SmCa (P4/mmm)

SmCa was derived from SmLa (P4/mmm; itself made from La by substitution) by replacing La by Ca.

Structure relaxed by PBEsol in the program VASP. Relaxed separately: the machine-learned potential PET-OMat-S.

Computing times, on virtual CPUs of a shared server
Method | k-points | One run
PBEsol (VASP) | 11×11×8 | 4.6 min on 8 CPUs
PET-OMat-S | n/a | under 1 s on 1 CPU
One run is the wall time to compute the 2-atom cell from scratch, at fixed geometry with those k-points, plus any analysis of its bands, orbitals and charges, which differs between methods.

A machine-learned potential finds that this structure, once disturbed, distorts and gains at least 60 meV per atom. The density of states is a broadened average over interpolated bands, and can be 20% or more from the value at the Fermi level itself. PBEsol: Without U the 4f levels lie too near the Fermi level. The Fermi velocity is from interpolated bands, which at times puts it 10 to 20% too low. The spins were started parallel, and another order may lie lower.

Tetragonal, P4/mmm (No. 123), with a = 3.647 Å, c = 5.667 Å
Ca 1a (0, 0, 0)
Sm 1d (1/2, 1/2, 1/2)

Property | PBEsol | PET-OMat-S
Formation energy (eV/atom) | 0.082 | 0.138
Spin moment per atom (μB) | 3.38 | n/a
Volume per atom (Å³) | 37.70 | 36.66
Density of states at E_F (states/eV per atom) | 5.21 | n/a
Mean Fermi velocity (10⁵ m/s) | 0.8 | n/a

It has no band gap in PBEsol, and the states at the Fermi level are mainly Sm f.

At 0 K, PET-OMat-S finds almost no stiffness against one strain. In PBEsol it is unstable against its elements.